Relaxed structures: TaNbN2

In TaNbN2, every Nb atom was replaced by Mo, Ru or W. Each began in the structure of TaNbN2, and the atoms and the lattice relaxed within its symmetry.

TaRuN2 (P-6m2), unstable to distortion according to a learned potential, relaxed in PBE (VASP):
{"group": "P-6m2", "cell": {"a": 2.95, "c": 5.695}, "sites": [["N", "2i", "2/3", "1/3", 0.2695], ["Ru", "1a", 0, 0, 0], ["Ta", "1b", 0, 0, 0.5]]}

TaWN2 (P-6m2), held on the lattice of TaNbN2, relaxed in PBE (VASP):
{"group": "P-6m2", "cell": {"a": 2.956, "c": 5.783}, "sites": [["N", "2i", "2/3", "1/3", 0.2471], ["Ta", "1b", 0, 0, 0.5], ["W", "1a", 0, 0, 0]]}
